BaLuMn2O6 (Cmmm)

The starting structure is that of BaTbMn2O6 (Cmmm), with Tb replaced by Lu.

VASP relaxed the atoms and the lattice in PBE+U, with PBE PAW potentials (O, Mn_pv, Ba_sv_GW, Lu_3), a 520 eV cutoff, Gaussian smearing of 0.05 eV, U = 3.9 eV on Mn d and 4×4×3 k-points along the computed cell's own vectors. r2SCAN was run once at that geometry, with no U, from the same starting spins. The spins are collinear and spin–orbit coupling is left out, so no moment has an orbital part. An atom's moment is the part within a sphere round it, so the atoms' moments needn't add up to the cell's. In a test, such moments on V to Ni lay typically 0.2 to 0.4 μB from measured ordered moments. In a test, a search of spin orders like the one below ended with antiparallel spins for three in four known antiferromagnets, and with parallel ones for seven in eight ferromagnets.

Computing times, on virtual CPUs of a shared Intel Xeon server
Method | k-points | Work | Runs | Total CPU time
PBE+U (VASP) | 4×4×3 | 1 cell of 20 atoms, relaxed | 5 | 3 h
r2SCAN (VASP) | 4×4×3 | 1 cell of 20 atoms, fixed geometry | 1 | 64 min
A total includes any relaxation, mostly from another method's geometry, and further runs for band edges, spin states, other properties or references, whose cells and meshes can differ.

A machine-learned potential finds that the relaxed structure, once disturbed, distorts and gains about 20 meV per atom or more. With the Lu_3 pseudopotential, Lu's bonds to O and F come out up to about 1% shorter than in all-electron runs with the same functional, and volumes up to 4% smaller. In a metal, r2SCAN tends to overstate moments. The PBE+U formation energy is against the pure elements, each relaxed by the same method but with no U on Mn. It includes the fitted corrections of Wang et al. (2021) that the Materials Project uses: −0.687 eV for each O and −1.668 eV for each Mn. In a test on known compounds, such values lay typically 0.05 eV per atom from measured enthalpies, and over 0.18 in one case of ten. It doesn't show whether the crystal is stable against other compounds.

The crystal is orthorhombic (Cmmm). Its 20-atom cell in JSON:
{"lattice_angstrom": [[3.8364, -3.9833, 0.0], [3.8364, 3.9833, 0.0], [0.0, 0.0, 7.722]], "species": ["O", "O", "O", "O", "O", "O", "O", "O", "O", "O", "O", "O", "Mn", "Mn", "Mn", "Mn", "Ba", "Ba", "Lu", "Lu"], "fractional": [[0.0, 0.5, 0.2951], [0.2782, 0.2782, 0.0], [0.1736, 0.1736, 0.5], [0.5, 0.5, 0.3237], [0.8264, 0.8264, 0.5], [0.5, 0.0, 0.2951], [0.5, 0.5, 0.6763], [0.0, 0.0, 0.7758], [0.0, 0.5, 0.7049], [0.7218, 0.7218, 0.0], [0.0, 0.0, 0.2242], [0.5, 0.0, 0.7049], [0.7501, 0.7501, 0.2615], [0.2499, 0.2499, 0.2615], [0.2499, 0.2499, 0.7385], [0.7501, 0.7501, 0.7385], [0.7531, 0.2469, 0.0], [0.2469, 0.7531, 0.0], [0.7619, 0.2381, 0.5], [0.2381, 0.7619, 0.5]]}

Spin moments in μB, in the same order of atoms:
PBE+U: −0.06 −0.04 −0.13 −0.06 −0.13 −0.06 −0.06 −0.09 −0.06 −0.04 −0.09 −0.06 3.64 3.64 3.64 3.64 0.00 0.00 0.03 0.03
r2SCAN: 0.00 0.03 −0.06 0.01 −0.06 0.00 0.01 0.00 0.00 0.03 0.00 0.00 3.40 3.40 3.40 3.40 0.00 0.00 0.03 0.03

Net spin moment of the 20-atom cell: PBE+U gives 14.00 μB, r2SCAN gives 13.99 μB
Formation energy: PBE+U gives −2.692 eV/atom
Volume: PBE+U gives 11.80 Å³ per atom

In PBE+U the state given has parallel spins, and no gap or one of under 0.1 eV. Its spins started with sizes of 5 μB on Mn. The crystal was first relaxed from a start with parallel spins, and two other patterns of signs were then tried at that geometry. The first state is the one given. The nearest other had antiparallel spins that cancel, and lay 49 meV per atom of Mn above it. An order that wasn't tried may lie lower. The relaxation kept the symmetry of the atoms and their starting spins. Any distortions of under 0.02 Å were then averaged out.